Relaxed structures: TaNbS2Se2

Sheets with different numbers of (100) layers were taken from layered TaNbS2Se2, stacked as in the bulk. Indices refer to the conventional cell of the ordered crystal (C2/m). Each sheet stands free in vacuum, and its atoms and in-plane lattice relaxed.

A sheet of TaNbS2Se2 (C2/m), 1 layer, relaxed in PBE+D3(BJ) (VASP):
6
Lattice="5.8703 0 0 0 3.3872 0 0 0 16.4312" pbc="T T F"
Se 3.922 0 6.495
S 0.969 1.694 6.712
Ta 0 0 8.216
Nb 2.935 1.694 8.216
S 4.902 1.694 9.72
Se 1.948 0 9.936

A sheet of TaNbS2Se2 (C2/m), 2 layers, relaxed in PBE+D3(BJ) (VASP):
12
Lattice="5.8569 0 0 0 3.3796 0 0 0 22.628" pbc="T T F"
Se 3.913 0 6.484
S 0.962 1.69 6.702
Ta 5.849 0 8.214
Nb 2.927 1.69 8.208
S 4.885 1.69 9.72
Se 1.945 0 9.922
Se 3.12 1.69 12.706
S 0.18 0 12.908
Nb 2.139 0 14.42
Ta 5.073 1.69 14.414
S 4.103 0 15.927
Se 1.152 1.69 16.144
